Computed properties of AlB6N7 (Fmm2)

The starting structure is that of BN (Fmm2), with 1/7 of the B replaced by Al in one ordered arrangement.

We optimised the atoms and lattice with plane-wave r2SCAN+D3(BJ) in VASP, keeping the symmetry. For comparison we relaxed it with PBE+D3(BJ) (VASP) and the machine-learned potential SevenNet-l3i5+D3(BJ).

Computing times, on virtual CPUs of a shared server
Method | k-points | One run
r2SCAN+D3(BJ) (VASP) | 7×7×7 | not given
PBE+D3(BJ) (VASP) | 7×7×7 | not given
r2SCAN (GPAW) | 7×7×7 | 39 min on 8 CPUs
SevenNet-l3i5+D3(BJ) | n/a | 2.2 s on 1 CPU
One run is the wall time to compute the 14-atom cell from scratch, at fixed geometry with those k-points, plus any analysis of its bands, orbitals and charges, which differs between methods.

A machine-learned potential finds that this structure, once disturbed, distorts and gains at least 60 meV per atom. In r2SCAN+D3(BJ), the conduction edge lies off the points of symmetry and was only roughly located, which at times puts the electron mass 10% or more off. In r2SCAN+D3(BJ), the valence edge lies off the points of symmetry and was only roughly located, which at times puts the hole mass 10% or more off.

Orthorhombic, Fmm2 (No. 42), with a = 6.466 Å, b = 18.253 Å, c = 4.447 Å
B 8c (0, 0.2140, 0.219), 8c (0, 0.3499, 0.218), 8c (0, 0.0767, 0.209)
N 8c (0, 0.2821, 0.387), 8c (0, 0.1450, 0.388), 8c (0, 0.4151, 0.392), 4a (0, 0, 0.325)
Al 4a (0, 0, 0.717)

Property | r2SCAN+D3(BJ) | PBE+D3(BJ) | SevenNet-l3i5+D3(BJ)
Band gap (eV) | 3.72 | 3.21 | n/a
Formation energy (eV/atom) | −1.291 | −1.150 | −1.175
Volume per atom (Å³) | 9.37 | 9.42 | 9.78
Harmonic-mean electron mass (m_e) | 0.511 | 0.550 | n/a
Harmonic-mean hole mass (m_e) | 1.13 | 1.15 | n/a

In r2SCAN+D3(BJ) the gap is indirect; the valence edge is mainly N p; the conduction edge is mainly B p. The tight-binding model GFN1-xTB disagrees on the harmonic-mean hole mass, giving 1.86 m_e.

At 0 K, SevenNet-l3i5+D3(BJ) finds it unstable, with imaginary vibration at the zone centre (down to 116i cm⁻¹).